Relaxed structures: Ge2O3

In Ge2O3, every O atom was replaced by S or Se. Each began in the structure of Ge2O3, and the atoms and the lattice relaxed within its symmetry.

Ge2O3 (R-3), relaxed in LDA (CP2K):
{"group": "R-3", "cell": {"a": 4.816, "c": 19.082}, "sites": [["Ge", "6c", 0, 0, 0.1061], ["Ge", "6c", 0, 0, 0.3332], ["O", "18f", 0.0007, 0.3531, 0.054]]}

Ge2S3 (R-3), relaxed in LDA (CP2K) (doubtful: it relaxed to a cell whose proportions differ from the given one's by over 8%):
{"group": "R-3", "cell": {"a": 6.1, "c": 17.726}, "sites": [["Ge", "6c", 0, 0, 0.1354], ["Ge", "6c", 0, 0, 0.3311], ["S", "18f", 0.0027, 0.373, 0.0808]]}

Ge2Se3 (R-3), relaxed in r2SCAN+rVV10 (our DFT code) (doubtful: two programs disagree under rVV10):
{"group": "R-3", "cell": {"a": 6.482, "c": 19.005}, "sites": [["Ge", "6c", 0, 0, 0.1733], ["Ge", "6c", 0, 0, 0.3657], ["Se", "18f", 0.0087, 0.6374, 0.5818]]}

Ge2Se3 (R-3), relaxed in rVV10 (our DFT code) (doubtful: two programs disagree under rVV10):
{"group": "R-3", "cell": {"a": 6.805, "c": 18.556}, "sites": [["Ge", "6c", 0, 0, 0.1556], ["Ge", "6c", 0, 0, 0.3498], ["Se", "18f", 0.0054, 0.6908, 0.7496]]}

Ge2Se3 (R-3), relaxed in LDA (CP2K):
{"group": "R-3", "cell": {"a": 6.424, "c": 18.462}, "sites": [["Ge", "6c", 0, 0, 0.1764], ["Ge", "6c", 0, 0, 0.3603], ["Se", "18f", 0.0104, 0.6308, 0.5885]]}
